Relaxed structures: MoAl5

In MoAl5, every Mo atom was replaced by Ti, Nb or W. Each began in the structure of MoAl5, and the atoms and the lattice relaxed within its symmetry.

MoAl5 (R-3c), relaxed in LDA (GPAW):
{"group": "R-3c", "cell": {"a": 4.88, "c": 25.944}, "sites": [["Al", "12c", 0, 0, 0.1692], ["Al", "18e", 0, 0.3456, 0.75], ["Mo", "6b", 0, 0, 0]]}

MoAl5 (R-3c), relaxed in MS1 (VASP):
{"group": "R-3c", "cell": {"a": 4.928, "c": 26.258}, "sites": [["Al", "12c", 0, 0, 0.1693], ["Al", "18e", 0, 0.3454, 0.25], ["Mo", "6b", 0, 0, 0]]}

TiAl5 (R-3c), relaxed in r2SCAN (our DFT code):
{"group": "R-3c", "cell": {"a": 4.98, "c": 26.726}, "sites": [["Al", "12c", 0, 0, 0.1696], ["Al", "18e", 0, 0.3414, 0.75], ["Ti", "6b", 0, 0, 0]]}

TiAl5 (R-3c), relaxed in PBEsol (our DFT code):
{"group": "R-3c", "cell": {"a": 4.99, "c": 26.67}, "sites": [["Al", "12c", 0, 0, 0.17], ["Al", "18e", 0, 0.3444, 0.75], ["Ti", "6b", 0, 0, 0]]}

TiAl5 (R-3c), relaxed in LDA (GPAW):
{"group": "R-3c", "cell": {"a": 4.952, "c": 26.442}, "sites": [["Al", "12c", 0, 0, 0.1701], ["Al", "18e", 0, 0.3447, 0.25], ["Ti", "6b", 0, 0, 0]]}

TiAl5 (R-3c), relaxed in MS1 (VASP):
{"group": "R-3c", "cell": {"a": 5.03, "c": 26.723}, "sites": [["Al", "12c", 0, 0, 0.1708], ["Al", "18e", 0, 0.3482, 0.25], ["Ti", "6b", 0, 0, 0]]}

NbAl5 (R-3c), relaxed in r2SCAN (our DFT code):
{"group": "R-3c", "cell": {"a": 5.012, "c": 26.567}, "sites": [["Al", "12c", 0, 0, 0.1697], ["Al", "18e", 0, 0.3411, 0.25], ["Nb", "6b", 0, 0, 0]]}

NbAl5 (R-3c), relaxed in LDA (GPAW):
{"group": "R-3c", "cell": {"a": 4.985, "c": 26.289}, "sites": [["Al", "12c", 0, 0, 0.1702], ["Al", "18e", 0, 0.3444, 0.25], ["Nb", "6b", 0, 0, 0]]}

NbAl5 (R-3c), relaxed in MS1 (VASP):
{"group": "R-3c", "cell": {"a": 5.051, "c": 26.509}, "sites": [["Al", "12c", 0, 0, 0.1707], ["Al", "18e", 0, 0.3485, 0.75], ["Nb", "6b", 0, 0, 0]]}

WAl5 (R-3c), relaxed in r2SCAN (our DFT code):
{"group": "R-3c", "cell": {"a": 4.893, "c": 26.255}, "sites": [["Al", "12c", 0, 0, 0.1688], ["Al", "18e", 0, 0.3423, 0.75], ["W", "6b", 0, 0, 0]]}

WAl5 (R-3c), relaxed in PBEsol (our DFT code):
{"group": "R-3c", "cell": {"a": 4.905, "c": 26.209}, "sites": [["Al", "12c", 0, 0, 0.1689], ["Al", "18e", 0, 0.3437, 0.75], ["W", "6b", 0, 0, 0]]}

WAl5 (R-3c), relaxed in LDA (GPAW):
{"group": "R-3c", "cell": {"a": 4.873, "c": 25.996}, "sites": [["Al", "12c", 0, 0, 0.169], ["Al", "18e", 0, 0.3441, 0.25], ["W", "6b", 0, 0, 0]]}

WAl5 (R-3c), relaxed in MS1 (VASP):
{"group": "R-3c", "cell": {"a": 4.913, "c": 26.283}, "sites": [["Al", "12c", 0, 0, 0.169], ["Al", "18e", 0, 0.3433, 0.25], ["W", "6b", 0, 0, 0]]}
